Computed properties of NbTiAl2 (I-4m2)

NbTiAl2 was built from NbAgAl2 (I-4m2; itself made from NbAl3 by substitution) by replacing Ag by Ti.

Method
The DFT code relaxed the cell in PBEsol, with the DFT code's soft PAW datasets, plane waves to 420 eV, Gaussian smearing of 0.1 eV. A copy was also relaxed with the machine-learned potential PET-OMAD-S.

Computing times, on virtual CPUs of a shared Intel Xeon (Granite Rapids) server
Method | k-points | One run
PBEsol | 10×10×10 | 30 s on 1 CPU
r2SCAN | 10×10×10 | 23 s on 1 CPU
PET-OMAD-S | n/a | under 1 s on 1 CPU
One run is the wall time to compute the 4-atom cell from scratch, at fixed geometry with those k-points, plus any analysis of its bands, orbitals and charges, which differs between methods.

The plasma energy is the unscreened one, from the bands' slopes on the Fermi surface, which was sampled on a fine grid of its own, and not on the k-mesh. It is not the plasmon's energy, which is shifted by transitions between bands. Among metals that have been measured, Drude fits to optical data mostly come within 10% of such values for simple and noble metals. They are up to about 40% lower for transition metals and their compounds, and lower still for strongly correlated ones. The mean over directions is a root mean square. The resistivity is only the part that phonons cause in a perfect, ordered crystal, by the Boltzmann equation with harmonic phonons and no thermal expansion. In tests, half of 39 compounds measured 1.2 to 2 times PBEsol's, in part from their defects. A third measured more, carbides often several times as much, and a few somewhat less. The mean over directions is the inverse of the mean conductivity, and is near a polycrystal's value.

Structure
{"space_group": "I-4m2 (No. 119)", "abc_angstrom": [3.85, 3.85, 8.732], "angles": [90, 90, 90], "sites": [["Al", "2b", 0, 0, 0.5], ["Al", "2c", 0, 0.5, 0.25], ["Nb", "2a", 0, 0, 0], ["Ti", "2d", 0.5, 0, 0.25]]}

Stability
At 0 K, PBEsol finds no imaginary vibration in a supercell of 108 atoms.

Properties
Formation energy (eV/atom): PBEsol gives −0.333, PET-OMAD-S gives −0.324
Volume per atom (Å³): PBEsol gives 16.18, PET-OMAD-S gives 16.26
Resistivity from phonons at 300 K (mean over directions), in μΩ cm: PBEsol gives 29.9
Drude plasma energy (mean over directions), in eV: PBEsol gives 3.82

It has no band gap in PBEsol, and the states at the Fermi level are mainly Ti d and Nb d.